Trigonal Sc4Rh2AuCu from first principles

The starting structure is a calculated one from the Alexandria database (agm004798164).

Method
Our DFT code relaxed the cell in r2SCAN, with our DFT code's soft PAW datasets, plane waves to 500 eV, Gaussian smearing of 0.1 eV. That geometry also served for the hybrid HSE06 (our DFT code). A copy was also relaxed with PBEsol (our DFT code) and the machine-learned potential PET-MAD-S 1.6.

Computing times, on virtual CPUs of a shared AMD EPYC server
Method | k-points | One run
r2SCAN (our DFT code) | 9×9×9 | 50 s on 2 CPUs
r2SCAN (VASP) | 9×9×9 | not given
PBEsol (our DFT code) | 9×9×9 | 68 s on 1 CPU
HSE06 (our DFT code) | 9×9×9 | 56 s on 16 CPUs
HISS (our DFT code) | 9×9×9 | 84 s on 16 CPUs
PET-MAD-S 1.6 | n/a | under 1 s on 1 CPU
One run is the wall time to compute the 8-atom cell from scratch, at fixed geometry with those k-points, plus any analysis of its bands, orbitals and charges, which differs between methods.

HSE06 tends to make a metal's bands too wide and its moments too large, so a GGA is often nearer to measurement. The density of states is a broadened average over interpolated bands, and can be 20% or more from the value at the Fermi level itself.

Structure
The crystal is trigonal (R-3m). Its primitive cell in POSCAR format:
Sc4Rh2AuCu
1.0
2.3058 3.9938 0
-2.3058 3.9938 0
0 -2.6625 7.5464
Sc Cu Rh Au
4 1 2 1
Direct
0.1223 0.1223 0.3668
0.8777 0.8777 0.6332
0.3726 0.3726 0.1179
0.6274 0.6274 0.8821
0 0 0
0.2505 0.2505 0.7515
0.7495 0.7495 0.2485
0.5 0.5 0.5

Stability
At 0 K, PBEsol finds no imaginary vibration at the zone centre.

Properties
Property | r2SCAN | HSE06 | PBEsol | PET-MAD-S 1.6
Formation energy (eV/atom) | −0.802 | n/a | −0.742 | −0.812
Volume per atom (Å³) | 17.37 | n/a | 16.97 | 17.34
Bulk modulus (GPa) | n/a | n/a | 129 | 116
Density of states at E_F (states/eV per atom) | 0.56 | 0.45 | 0.61 | n/a
Shear modulus (GPa) | n/a | n/a | 43 | 43
Debye temperature from elasticity (K) | n/a | n/a | 305 | 305
Highest phonon at Γ (cm⁻¹) | n/a | n/a | 254 | 254

It has no band gap in r2SCAN. It has none in HSE06 or HISS either.